Magnetic moments of Mg8Ni4B (Fd-3m)

The starting structure is that of Mg8Pt4B (Fd-3m), with Pt replaced by Ni.

VASP relaxed the atoms and the lattice in PBE, with PBE PAW potentials (B, Mg, Ni_pv), a 520 eV cutoff, Gaussian smearing of 0.1 eV and 4×4×4 k-points along the computed cell's own vectors. The spins are collinear and spin–orbit coupling is left out, so no moment has an orbital part. An atom's moment is the part within a sphere round it, so the atoms' moments needn't add up to the cell's.

Computing times, on virtual CPUs of a shared server
Method | k-points | Work | Runs | Total CPU time
PBE (VASP) | 4×4×4 | 1 cell of 26 atoms, relaxed | 4 | 99 min
A total includes any relaxation, mostly from another method's geometry, and further runs for band edges, spin states, other properties or references, whose cells and meshes can differ.

The PBE formation energy is against the pure elements, each relaxed by the same method, and has no fitted corrections. In a test on known compounds, such values lay typically 0.05 eV per atom from measured enthalpies, and over 0.18 in one case of ten. It doesn't show whether the crystal is stable against other compounds.

The crystal is cubic (Fd-3m). Its 26-atom cell in extended XYZ format, in Å:
26
Lattice="0 5.9556 5.9556 5.9556 0 5.9556 5.9556 5.9556 0" pbc="T T T"
B 2.978 2.978 2.978
B 0 0 0
Mg 6.617 8.933 8.933
Mg 8.933 8.933 11.25
Mg 3.639 5.956 5.956
Mg 4.467 1.489 4.467
Mg 5.956 8.272 5.956
Mg 5.956 5.956 3.639
Mg 8.272 5.956 5.956
Mg 8.933 6.617 8.933
Mg 4.467 4.467 1.489
Mg 8.933 11.25 8.933
Mg 8.933 8.933 6.617
Mg 5.956 3.639 5.956
Mg 1.489 1.489 1.489
Mg 5.956 5.956 8.272
Mg 1.489 4.467 4.467
Mg 11.25 8.933 8.933
Ni 7.073 10.793 7.073
Ni 10.793 10.793 10.793
Ni 10.793 7.073 7.073
Ni 4.096 7.816 7.816
Ni 7.816 4.096 7.816
Ni 7.816 7.816 4.096
Ni 4.096 4.096 4.096
Ni 7.073 7.073 10.793

Spin moments in μB, in the same order of atoms:
PBE: 0.00 0.00 0.00 0.00 0.00 0.00 0.00 0.00 0.00 0.00 0.00 0.00 0.00 0.00 0.00 0.00 0.00 0.00 0.00 0.00 0.00 0.00 0.00 0.00 0.00 0.00

Property | Method and value
Net spin moment of the 26-atom cell | PBE gives 0.00 μB
Formation energy | PBE gives −0.201 eV/atom
Volume | PBE gives 16.25 Å³ per atom

In PBE the state given has no atom with a moment of 0.1 μB or more, and no gap or one of under 0.1 eV. Its spins started with sizes of 1.5 μB on Ni. The crystal was first relaxed from a start with parallel spins, and two other patterns of signs were then tried at that geometry. Both ended with much the same moments as the first. An order that wasn't tried may lie lower. The relaxation kept the symmetry of the atoms and their starting spins. Any distortions of under 0.02 Å were then averaged out.